Orthorhombic Ta5V5Ru2 from first principles

Ta5V5Ru2 was modelled from V5Ru (Cmmm) by making a 2 + 2 superlattice of V and Ta (100) planes ({110} on the underlying cubic axes).

We optimised the atoms and lattice with plane-wave r2SCAN in our DFT code, keeping the symmetry. For comparison we relaxed it with the hybrid HSE06 (our DFT code) and PBEsol (our DFT code).

Computing times, on virtual CPUs of a shared AMD EPYC server
Method | k-points | One run
r2SCAN (our DFT code) | 7×4×3 | 2.6 min on 2 CPUs
r2SCAN (VASP) | 7×4×3 | not given
PBEsol (our DFT code) | 7×4×3 | 1.9 min on 1 CPU
r2SCAN+SOC (our DFT code) | 7×4×3 | 1.8 min on 6 CPUs
HSE06 (our DFT code) | 7×4×3 | 95 s on 12 CPUs
HISS (our DFT code) | 7×4×3 | 92 s on 12 CPUs
One run is the wall time to compute the 24-atom cell from scratch, at fixed geometry with those k-points, plus any analysis of its bands, orbitals and charges, which differs between methods.

HSE06 tends to make a metal's bands too wide and its moments too large, so a GGA is often nearer to measurement. The density of states is a broadened average over interpolated bands, and can be 20% or more from the value at the Fermi level itself.

The crystal is orthorhombic, Pmma (No. 51), with a = 9.453 Å, b = 4.474 Å, c = 8.642 Å. Its sites are Ta 2e (1/4, 0, 0.137), 4i (0.587, 0, 0.138), 4j (0.086, 1/2, 0.135); V 2e (1/4, 0, 0.610), 4i (0.082, 0, 0.389), 4j (0.088, 1/2, 0.614); Ru 2f (3/4, 1/2, 0.137), 2f (1/4, 1/2, 0.389).

Property | Method and value
Formation energy (eV/atom) | r2SCAN gives −0.170, HSE06 gives −0.223, PBEsol gives −0.143
Volume per atom (Å³) | r2SCAN gives 15.23, HSE06 gives 15.12, PBEsol gives 14.94
Bulk modulus (GPa) | PBEsol gives 225
Density of states within 0.4 eV of E_F (states/eV per atom) | r2SCAN gives 0.83, HSE06 gives 0.63, PBEsol gives 0.85
Shear modulus (GPa) | PBEsol gives 85
Debye temperature from elasticity (K) | PBEsol gives 352

It has no band gap in r2SCAN, and the states at the Fermi level are mainly V d and Ta d. It has none in HSE06 or HISS either.

At 0 K, PBEsol finds no imaginary vibration at the zone centre.